CdZrO3 (R32)

The starting structure is that of Al2O3 (R-3c), with Al replaced by equal parts of Cd and Zr in one ordered arrangement.

Method
Structure relaxed by PBEsol in the program VASP. Also run on that structure: G0W0@PBE (VASP) and r2SCAN (GPAW). Relaxed separately: the machine-learned potential MACE-MPA-0.

Computing times, on virtual CPUs of a shared server
Method | k-points | One run
PBEsol (VASP) | 5×5×5 | not given
r2SCAN (GPAW) | 5×5×5 | 9 min on 4 CPUs
HSE06 (VASP) | 3×3×3 | not given
G0W0@PBE (VASP) | 2×2×2 | not given
MACE-MPA-0 | n/a | under 1 s on 1 CPU
One run is the wall time to compute the 10-atom cell from scratch, at fixed geometry with those k-points, plus any analysis of its bands, orbitals and charges, which differs between methods.

The G0W0@PBE k-mesh misses a band edge, which was reached by a step of 0.09 eV along the PBEsol bands. In PBEsol, the valence edge lies off the points of symmetry and was only roughly located, which at times puts the hole mass 10% or more off.

Structure
The crystal is trigonal (R32). Its primitive cell in POSCAR format:
CdZrO3
1.0
2.7908 1.6113 4.9003
-2.7908 1.6113 4.9003
0 -3.2226 4.9003
O Zr Cd
6 2 2
Direct
0.6646 0.3354 0
0.2295 0.5 0.7705
0.3354 0 0.6646
0 0.6646 0.3354
0.5 0.7705 0.2295
0.7705 0.2295 0.5
0.395 0.395 0.395
0.605 0.605 0.605
0.8874 0.8874 0.8874
0.1126 0.1126 0.1126

Zr has 6 O at 2.06 to 2.16 Å; Cd has 6 O at 2.21 to 2.50 Å.

Stability
At 0 K, PBEsol finds no imaginary vibration at the zone centre.

Properties
Band gap (eV): PBEsol gives 2.43, G0W0@PBE gives 3.69, r2SCAN gives 3.05
Formation energy (eV/atom): PBEsol gives −2.492, MACE-MPA-0 gives −2.536
Volume per atom (Å³): PBEsol gives 13.22, MACE-MPA-0 gives 13.91
Mean static permittivity: PBEsol gives 21.6
Bulk modulus (GPa): PBEsol gives 151, MACE-MPA-0 gives 129
Harmonic-mean electron mass (m_e): PBEsol gives 0.363
Harmonic-mean hole mass (m_e): PBEsol gives 1.54
Mean electronic permittivity: PBEsol gives 5.05
Shear modulus (GPa): PBEsol gives 41, MACE-MPA-0 gives 35

In PBEsol the gap is indirect; the valence edge is mainly O p.